MnFe2Pt4Ni4 (Immm)

This crystal was built from Fe3Pt4Ni4 (Immm) by replacing 33.3% of the Fe by Mn in an ordered pattern.

Method
Structure relaxed by r2SCAN in our DFT code. Relaxed separately: PBEsol (our DFT code) and the machine-learned potential SevenNet-0.

Computing times, on virtual CPUs of a shared AMD EPYC server
Method | k-points | One run
r2SCAN (our DFT code) | 11×11×11 | 3.9 min on 4 CPUs
r2SCAN (VASP) | 11×11×11 | not given
PBEsol (our DFT code) | 11×11×11 | 3 min on 4 CPUs
r2SCAN (our DFT code, second run) | 11×11×11 | 1.7 min on 4 CPUs
SevenNet-0 | n/a | under 1 s on 1 CPU
PBEsol+DMFT (w2dynamics) | 12×12×12 | not given
One run is the wall time to compute the 11-atom cell from scratch, at fixed geometry with those k-points, plus any analysis of its bands, orbitals and charges, which differs between methods. DMFT's k-points and times are for primitive cells, which can have fewer atoms, and one run covers its bands and all the iterations of its loop.

r2SCAN tends to overstate a metal's moments. The formation energy's elemental references include antiferromagnetic fcc Mn. The density of states is a broadened average over interpolated bands, and can be 20% or more from the value at the Fermi level itself. The spins were started parallel, and another order may lie lower. The k-mesh alone can make changes of about 3% in the density of states, so its trend here is hardly resolved.

Structure
data_MnFe2Pt4Ni4
_symmetry_space_group_name_H-M 'Immm'
_symmetry_Int_Tables_number 71
_cell_length_a 2.723
_cell_length_b 3.522
_cell_length_c 29.939
_cell_angle_alpha 90
_cell_angle_beta 90
_cell_angle_gamma 90
loop_
_atom_site_label
_atom_site_fract_x
_atom_site_fract_y
_atom_site_fract_z
Mn1 0 0 0
Fe1 0 0 0.3633
Ni1 0 0 0.0975
Ni2 0 0 0.2694
Pt1 0 0 0.1842
Pt2 0 0 0.4503

Properties
Property | r2SCAN | PBEsol | SevenNet-0
Formation energy (eV/atom) | −0.259 | −0.144 | −0.103
Spin moment per atom (μB) | 1.33 | 1.11 | n/a
Volume per atom (Å³) | 13.05 | 12.58 | 13.25
Bulk modulus (GPa) | n/a | n/a | 177
Density of states within 0.4 eV of E_F (states/eV per atom) | 0.74 | 1.14 | n/a

It has no band gap in r2SCAN. Dynamical mean-field theory (PBEsol+DMFT in w2dynamics; U = 6.6 eV and J = 0.82 eV on Fe d; U = 6 eV and J = 0.76 eV on Mn d; U = 8.5 eV and J = 0.93 eV on Ni d) describes the paramagnet at 600 K. Such results depend on U and J. The paramagnet is a bad metal, in which d electrons of Mn and Fe scatter too strongly to form quasiparticles, so it has no mass enhancement. It has unscreened d moments of up to 3.8 μB.

Stability
At 0 K, SevenNet-0 finds no imaginary vibration at the zone centre. Its r2SCAN energy of mixing from Fe3Pt4Ni4 and Mn3Pt4Ni4 in the Immm structure is −4 meV/atom.